Relaxed structures: Ir3Pt

Films of Ir3Pt with (110) faces were cut to different thicknesses. Each has the bulk's composition, and bare surfaces. Indices refer to the conventional cell of the ordered crystal (P4/mmm). On the cubic axes of the simpler crystal in which Ir and Pt aren't told apart, (110) is of the type {100}. The in-plane lattice was held at the bulk's, and all atoms relaxed.

Ir3Pt (P4/mmm), relaxed in r2SCAN:
{"group": "P4/mmm", "cell": {"a": 2.73, "c": 7.769}, "sites": [["Ir", "1a", 0, 0, 0], ["Ir", "2h", 0.5, 0.5, 0.2414], ["Pt", "1b", 0, 0, 0.5]]}

Ir3Pt (P4/mmm), relaxed in PBEsol:
{"group": "P4/mmm", "cell": {"a": 2.72, "c": 7.733}, "sites": [["Ir", "1a", 0, 0, 0], ["Ir", "2h", 0.5, 0.5, 0.2419], ["Pt", "1b", 0, 0, 0.5]]}

The (110) surface of Ir3Pt (P4/mmm), 3.8 Å film, relaxed in r2SCAN:
8
Lattice="7.7688 0 0 0 3.8611 0 0 0 14.9227" pbc="T T F"
Pt 3.884 1.931 6.501
Ir 1.934 0 6.603
Ir 5.835 0 6.603
Ir 0 1.931 6.623
Ir 0 0 8.3
Ir 1.934 1.931 8.32
Ir 5.835 1.931 8.32
Pt 3.884 0 8.422

The (110) surface of Ir3Pt (P4/mmm), 3.8 Å film, relaxed in PBEsol:
8
Lattice="7.7334 0 0 0 3.8462 0 0 0 14.9227" pbc="T T F"
Pt 3.867 1.923 6.511
Ir 1.923 0 6.601
Ir 5.81 0 6.601
Ir 0 1.923 6.619
Ir 0 0 8.304
Ir 1.923 1.923 8.322
Ir 5.81 1.923 8.322
Pt 3.867 0 8.411

The (110) surface of Ir3Pt (P4/mmm), 5.8 Å film, relaxed in r2SCAN:
12
Lattice="7.7688 0 0 0 3.8611 0 0 0 16.8454" pbc="T T F"
Pt 3.884 1.931 6.512
Ir 1.889 0 6.59
Ir 5.88 0 6.59
Ir 0 1.931 6.618
Ir 0 0 8.423
Pt 3.884 0 8.423
Ir 1.923 1.931 8.423
Ir 5.846 1.931 8.423
Ir 0 1.931 10.227
Ir 1.889 0 10.256
Ir 5.88 0 10.256
Pt 3.884 1.931 10.333

The (110) surface of Ir3Pt (P4/mmm), 5.8 Å film, relaxed in PBEsol:
12
Lattice="7.7334 0 0 0 3.8462 0 0 0 16.8454" pbc="T T F"
Pt 3.867 1.923 6.524
Ir 1.885 0 6.592
Ir 5.848 0 6.592
Ir 0 1.923 6.619
Ir 0 0 8.423
Pt 3.867 0 8.423
Ir 1.911 1.923 8.423
Ir 5.822 1.923 8.423
Ir 0 1.923 10.226
Ir 1.885 0 10.253
Ir 5.848 0 10.253
Pt 3.867 1.923 10.321

The (110) surface of Ir3Pt (P4/mmm), 7.7 Å film, relaxed in r2SCAN:
16
Lattice="7.7688 0 0 0 3.8611 0 0 0 18.7681" pbc="T T F"
Pt 3.884 1.931 6.504
Ir 1.896 0 6.572
Ir 5.873 0 6.572
Ir 0 1.931 6.602
Ir 0 0 8.399
Pt 3.884 0 8.417
Ir 1.887 1.931 8.411
Ir 5.882 1.931 8.411
Ir 1.887 0 10.357
Ir 5.882 0 10.357
Ir 0 1.931 10.369
Pt 3.884 1.931 10.351
Ir 0 0 12.166
Ir 1.896 1.931 12.196
Ir 5.873 1.931 12.196
Pt 3.884 0 12.264

The (110) surface of Ir3Pt (P4/mmm), 7.7 Å film, relaxed in PBEsol:
16
Lattice="7.7334 0 0 0 3.8462 0 0 0 18.7681" pbc="T T F"
Pt 3.867 1.923 6.519
Ir 1.889 0 6.581
Ir 5.844 0 6.581
Ir 0 1.923 6.607
Ir 0 0 8.408
Pt 3.867 0 8.421
Ir 1.882 1.923 8.414
Ir 5.851 1.923 8.414
Pt 3.867 1.923 10.347
Ir 1.882 0 10.354
Ir 5.851 0 10.354
Ir 0 1.923 10.36
Ir 0 0 12.161
Pt 3.867 0 12.249
Ir 1.889 1.923 12.187
Ir 5.844 1.923 12.187

The (110) surface of Ir3Pt (P4/mmm), 9.6 Å film, relaxed in r2SCAN:
20
Lattice="7.7688 0 0 0 3.8611 0 0 0 20.6908" pbc="T T F"
Pt 3.884 1.931 6.499
Ir 1.905 0 6.578
Ir 5.864 0 6.578
Ir 0 1.931 6.593
Ir 0 0 8.384
Pt 3.884 0 8.413
Ir 1.883 1.931 8.392
Ir 5.885 1.931 8.392
Ir 1.889 0 10.345
Ir 5.88 0 10.345
Ir 0 1.931 10.345
Pt 3.884 1.931 10.345
Ir 0 0 12.306
Pt 3.884 0 12.278
Ir 1.883 1.931 12.298
Ir 5.885 1.931 12.298
Ir 1.905 0 14.113
Ir 5.864 0 14.113
Ir 0 1.931 14.097
Pt 3.884 1.931 14.192

The (110) surface of Ir3Pt (P4/mmm), 9.6 Å film, relaxed in PBEsol:
20
Lattice="7.7334 0 0 0 3.8462 0 0 0 20.6908" pbc="T T F"
Pt 3.867 1.923 6.518
Ir 1.898 0 6.59
Ir 5.835 0 6.59
Ir 0 1.923 6.604
Ir 0 0 8.396
Pt 3.867 0 8.421
Ir 1.878 1.923 8.402
Ir 5.855 1.923 8.402
Ir 1.883 0 10.345
Ir 5.851 0 10.345
Ir 0 1.923 10.345
Pt 3.867 1.923 10.345
Ir 0 0 12.295
Pt 3.867 0 12.269
Ir 1.878 1.923 12.289
Ir 5.855 1.923 12.289
Ir 1.898 0 14.101
Ir 5.835 0 14.101
Ir 0 1.923 14.087
Pt 3.867 1.923 14.173
